Hexagonal LuTi5 from first principles

This crystal was built from LuNi5 (P6/mmm) by replacing Ni by Ti.

Method
We optimised the atoms and lattice with plane-wave PBE in ABINIT, keeping the symmetry. For comparison we relaxed it with the machine-learned potential MACE-MPA-0 and PBEsol (VASP).

Computing times, on virtual CPUs of a shared server
Method | k-points | One run
PBE (ABINIT) | 9×9×10 | 15 min on 16 CPUs
PBEsol (VASP) | 9×9×10 | not given
r2SCAN (VASP) | 9×9×10 | not given
MACE-MPA-0 | n/a | under 1 s on 1 CPU
One run is the wall time to compute the 6-atom cell from scratch, at fixed geometry with those k-points, plus any analysis of its bands, orbitals and charges, which differs between methods.

A machine-learned potential finds that this structure, once disturbed, distorts and gains at least 166 meV per atom. The density of states is a broadened average over interpolated bands, and can be 20% or more from the value at the Fermi level itself.

Structure
The crystal is hexagonal (P6/mmm). Its primitive cell in extended XYZ format, in Å:
6
Lattice="0 2.9044 -5.0306 0 2.9044 5.0306 4.1297 0 0" pbc="T T T"
Ti 2.065 1.452 2.515
Ti 0 2.904 1.677
Ti 0 2.904 -1.677
Ti 2.065 1.452 -2.515
Ti 2.065 2.904 0
Lu 0 0 0

Stability
At 0 K, MACE-MPA-0 finds it unstable, with imaginary vibration at the zone centre (down to 126i cm⁻¹). In PBE it is unstable against its elements.

Properties
Property | PBE | MACE-MPA-0 | PBEsol
Formation energy (eV/atom) | 0.256 | 0.274 | 0.251
Volume per atom (Å³) | 20.11 | 20.75 | 19.22
Density of states at E_F (states/eV per atom) | 1.97 | n/a | 1.75

It has no band gap in PBE, and the states at the Fermi level are mainly Ti d.